Computed properties of TaMo3Se8 (Pm)

The starting structure is that of MoSe2 (R3m), with 1/4 of the Mo replaced by Ta in one ordered arrangement.

Our DFT code relaxed the cell in r2SCAN+D3(BJ), with our DFT code's soft PAW datasets, plane waves to 500 eV, Gaussian smearing of 0.1 eV. A copy was also relaxed with rVV10 (our DFT code) and the hybrid HSE06+D3(BJ) (our DFT code).

Computing times, on virtual CPUs of a shared AMD EPYC server
Method | k-points | One run
r2SCAN+D3(BJ) (our DFT code) | 5×10×3 | 3.2 min on 1 CPU
r2SCAN+D3(BJ) (VASP) | 5×10×3 | not given
rVV10 (our DFT code) | 5×10×3 | 2 min on 1 CPU
r2SCAN (our DFT code) | 5×10×3 | 91 s on 2 CPUs
HSE06+D3(BJ) (our DFT code) | 5×10×3 | 2.1 min on 8 CPUs
One run is the wall time to compute the 12-atom cell from scratch, at fixed geometry with those k-points, plus any analysis of its bands, orbitals and charges, which differs between methods.

HSE06+D3(BJ) (our DFT code): In tests on layered crystals, this functional made a layer's own lattice about 1% too small, and put the layers about 3% too close. HSE06+D3(BJ) tends to make a metal's bands too wide and its moments too large, so a GGA is often nearer to measurement. The density of states is a broadened average over interpolated bands, and can be 20% or more from the value at the Fermi level itself. A review of the runs doubts the density of states, as the average over energy may be far from the value at the Fermi level itself, and can even change the other way.

Method | Formation energy (eV/atom) | Bulk modulus (GPa) | Density of states within 0.4 eV of E_F (states/eV per atom) | Shear modulus (GPa)
r2SCAN+D3(BJ) | −0.792 | n/a | 0.31 | n/a
rVV10 | −0.626 | 50 | 0.36 | 30
HSE06+D3(BJ) | −0.797 | n/a | 0.23 | n/a

The tight-binding model GFN1-xTB disagrees on the density of states within 0.4 eV of E_F, giving 0.58 states/eV per atom.

At 0 K, rVV10 finds no imaginary vibration at the zone centre.

The crystal is monoclinic (Pm). Its primitive cell in POSCAR format:
TaMo3Se8
1.0
6.6723 0 -0.1481
0 3.3495 0
-3.1296 0 11.1789
Se Mo Ta
8 3 1
Direct
0.7384 0 0.786
0.2615 0 0.8733
0.7424 0.5 0.539
0.2566 0.5 0.6251
0.7428 0 0.2926
0.2564 0 0.3786
0.744 0.5 0.0436
0.2557 0.5 0.1289
0.9994 0 0.6631
0.9995 0.5 0.4174
0.9997 0 0.171
0.9994 0.5 0.914